ScSi2TaO8 (I-4m2)

The starting structure is that of HfSiO4 (I4_1/amd), with Hf replaced by equal parts of Sc and Ta in one ordered arrangement.

Structure relaxed by PBE in the program GPAW. Also run on that structure: the hybrid HSE06 (VASP) and r2SCAN (VASP). Relaxed separately: the machine-learned potential MACE-MPA-0+D3(BJ).

Computing times, on virtual CPUs of a shared server
Method | k-points | One run
PBE (GPAW) | 6×6×6 | 2.4 min on 4 CPUs
r2SCAN (VASP) | 6×6×6 | not given
HSE06 (VASP) | 3×3×3 | not given
MACE-MPA-0+D3(BJ) | n/a | under 1 s on 1 CPU
One run is the wall time to compute the 12-atom cell from scratch, at fixed geometry with those k-points, plus any analysis of its bands, orbitals and charges, which differs between methods.

The crystal is tetragonal (I-4m2). Its primitive cell in POSCAR format:
ScSi2TaO8
1.0
2.9845 -3.2782 3.2782
2.9845 3.2782 -3.2782
-2.9845 3.2782 3.2782
O Si Sc Ta
8 2 1 1
Direct
0.3228 0.5153 0.1925
0.7409 0.0595 0.6815
0.378 0.0595 0.3185
0.3228 0.1303 0.8075
0.4847 0.6772 0.8075
0.9405 0.2591 0.3185
0.9405 0.622 0.6815
0.8697 0.6772 0.1925
0.75 0.25 0.5
0.5 0.5 0
0 0 0
0.25 0.75 0.5

Sc has 8 O at 2.12 to 2.30 Å; Ta has 8 O at 2.06 to 2.20 Å; Si has 4 O at 1.65 Å.

At 0 K, PBE in the program VASP finds no imaginary vibration at the zone centre.

Property | Method and value
Band gap (eV) | PBE gives 3.57, HSE06 gives 5.20, r2SCAN gives 4.03
Formation energy (eV/atom) | PBE gives −2.881, MACE-MPA-0+D3(BJ) gives −3.162
Volume per atom (Å³) | PBE gives 10.69, MACE-MPA-0+D3(BJ) gives 10.58
Bulk modulus (GPa) | MACE-MPA-0+D3(BJ) gives 215
Harmonic-mean electron mass (m_e) | PBE gives 1.816, r2SCAN gives 1.918
Harmonic-mean hole mass (m_e) | r2SCAN gives 2.53
Highest TO phonon at Γ (cm⁻¹) | MACE-MPA-0+D3(BJ) gives 1016

In PBE the gap is indirect; the valence edge is mainly O p; the conduction edge is mainly Ta d.